Relaxed structures: Ga5PAs4

Biaxial strain was applied to Ga5PAs4 in the (001) plane. Positive strain is tensile. The atoms and the rest of the lattice relaxed, so that the only stress is the imposed one.

Ga5PAs4 (I-4), relaxed in WC (GPAW):
{"group": "I-4", "cell": {"a": 8.928, "c": 5.647}, "sites": [["As", "8g", 0.1001, 0.7982, 0.7499], ["Ga", "2a", 0, 0, 0], ["Ga", "8g", 0.0977, 0.3042, 0.4925], ["P", "2c", 0, 0.5, 0.25]]}

Ga5PAs4 (I-4), -1.5% biaxial strain in the (001) plane, relaxed in PBE (Quantum ESPRESSO):
{"group": "I-4", "cell": {"a": 8.873, "c": 5.769}, "sites": [["As", "8g", 0.1001, 0.798, 0.75], ["Ga", "2a", 0, 0, 0], ["Ga", "8g", 0.0975, 0.3047, 0.4918], ["P", "2c", 0, 0.5, 0.25]]}

Ga5PAs4 (I-4), -1.5% biaxial strain in the (001) plane, relaxed in WC (GPAW):
{"group": "I-4", "cell": {"a": 8.794, "c": 5.726}, "sites": [["As", "8g", 0.1, 0.798, 0.75], ["Ga", "2a", 0, 0, 0], ["Ga", "8g", 0.0977, 0.3042, 0.4924], ["P", "2c", 0, 0.5, 0.25]]}

Ga5PAs4 (I-4), -0.75% biaxial strain in the (001) plane, relaxed in PBE (Quantum ESPRESSO):
{"group": "I-4", "cell": {"a": 8.941, "c": 5.733}, "sites": [["As", "8g", 0.1002, 0.798, 0.75], ["Ga", "2a", 0, 0, 0], ["Ga", "8g", 0.0975, 0.3047, 0.4918], ["P", "2c", 0, 0.5, 0.25]]}

Ga5PAs4 (I-4), -0.75% biaxial strain in the (001) plane, relaxed in WC (GPAW):
{"group": "I-4", "cell": {"a": 8.861, "c": 5.686}, "sites": [["As", "8g", 0.1001, 0.7981, 0.7499], ["Ga", "2a", 0, 0, 0], ["Ga", "8g", 0.0977, 0.3042, 0.4924], ["P", "2c", 0, 0.5, 0.25]]}

Ga5PAs4 (I-4), +0.75% biaxial strain in the (001) plane, relaxed in PBE (Quantum ESPRESSO):
{"group": "I-4", "cell": {"a": 9.076, "c": 5.662}, "sites": [["As", "8g", 0.1002, 0.7982, 0.7499], ["Ga", "2a", 0, 0, 0], ["Ga", "8g", 0.0975, 0.3048, 0.4919], ["P", "2c", 0, 0.5, 0.25]]}

Ga5PAs4 (I-4), +0.75% biaxial strain in the (001) plane, relaxed in WC (GPAW):
{"group": "I-4", "cell": {"a": 8.995, "c": 5.606}, "sites": [["As", "8g", 0.1002, 0.7983, 0.7499], ["Ga", "2a", 0, 0, 0], ["Ga", "8g", 0.0977, 0.3043, 0.4925], ["P", "2c", 0, 0.5, 0.25]]}

Ga5PAs4 (I-4), +1.5% biaxial strain in the (001) plane, relaxed in PBE (Quantum ESPRESSO):
{"group": "I-4", "cell": {"a": 9.144, "c": 5.625}, "sites": [["As", "8g", 0.1003, 0.7982, 0.7499], ["Ga", "2a", 0, 0, 0], ["Ga", "8g", 0.0975, 0.3048, 0.492], ["P", "2c", 0, 0.5, 0.25]]}

Ga5PAs4 (I-4), +1.5% biaxial strain in the (001) plane, relaxed in WC (GPAW):
{"group": "I-4", "cell": {"a": 9.061, "c": 5.566}, "sites": [["As", "8g", 0.1002, 0.7983, 0.7499], ["Ga", "2a", 0, 0, 0], ["Ga", "8g", 0.0977, 0.3043, 0.4925], ["P", "2c", 0, 0.5, 0.25]]}

Ga5PAs4 (I-4), +1.5% biaxial strain in the (001) plane, other dimensions held, relaxed in PBE (Quantum ESPRESSO):
{"group": "I-4", "cell": {"a": 9.144, "c": 5.698}, "sites": [["As", "8g", 0.1003, 0.7982, 0.7499], ["Ga", "2a", 0, 0, 0], ["Ga", "8g", 0.0975, 0.3048, 0.492], ["P", "2c", 0, 0.5, 0.25]]}

Ga5PAs4 (I-4), +1.5% biaxial strain in the (001) plane, other dimensions held, relaxed in WC (GPAW):
{"group": "I-4", "cell": {"a": 9.061, "c": 5.647}, "sites": [["As", "8g", 0.1002, 0.7983, 0.7499], ["Ga", "2a", 0, 0, 0], ["Ga", "8g", 0.0977, 0.3043, 0.4926], ["P", "2c", 0, 0.5, 0.25]]}
